Relaxed structures: KSrZrBiO6

In KSrZrBiO6, every Zr atom was replaced by Ti or Hf. Each began in the structure of KSrZrBiO6, and the atoms and the lattice relaxed within its symmetry.

KSrZrBiO6 (F-43m), unstable to distortion according to a learned potential, relaxed in PBE (Quantum ESPRESSO):
{"group": "F-43m", "cell": {"a": 8.382}, "sites": [["Bi", "4a", 0, 0, 0], ["K", "4d", 0.25, 0.25, 0.75], ["O", "24f", 0, 0, 0.2514], ["Sr", "4c", 0.25, 0.25, 0.25], ["Zr", "4b", 0, 0, 0.5]]}

KSrHfBiO6 (F-43m), unstable to distortion according to a learned potential, relaxed in PBE (Quantum ESPRESSO):
{"group": "F-43m", "cell": {"a": 8.358}, "sites": [["Bi", "4a", 0, 0, 0], ["Hf", "4b", 0, 0, 0.5], ["K", "4d", 0.25, 0.25, 0.75], ["O", "24f", 0, 0, 0.2519], ["Sr", "4c", 0.25, 0.25, 0.25]]}

KSrTiBiO6 (F-43m), held on the lattice of KSrZrBiO6, relaxed in PBE (Quantum ESPRESSO):
{"group": "F-43m", "cell": {"a": 8.382}, "sites": [["Bi", "4a", 0, 0, 0], ["K", "4d", 0.25, 0.25, 0.75], ["O", "24f", 0, 0, 0.2589], ["Sr", "4c", 0.25, 0.25, 0.25], ["Ti", "4b", 0, 0, 0.5]]}
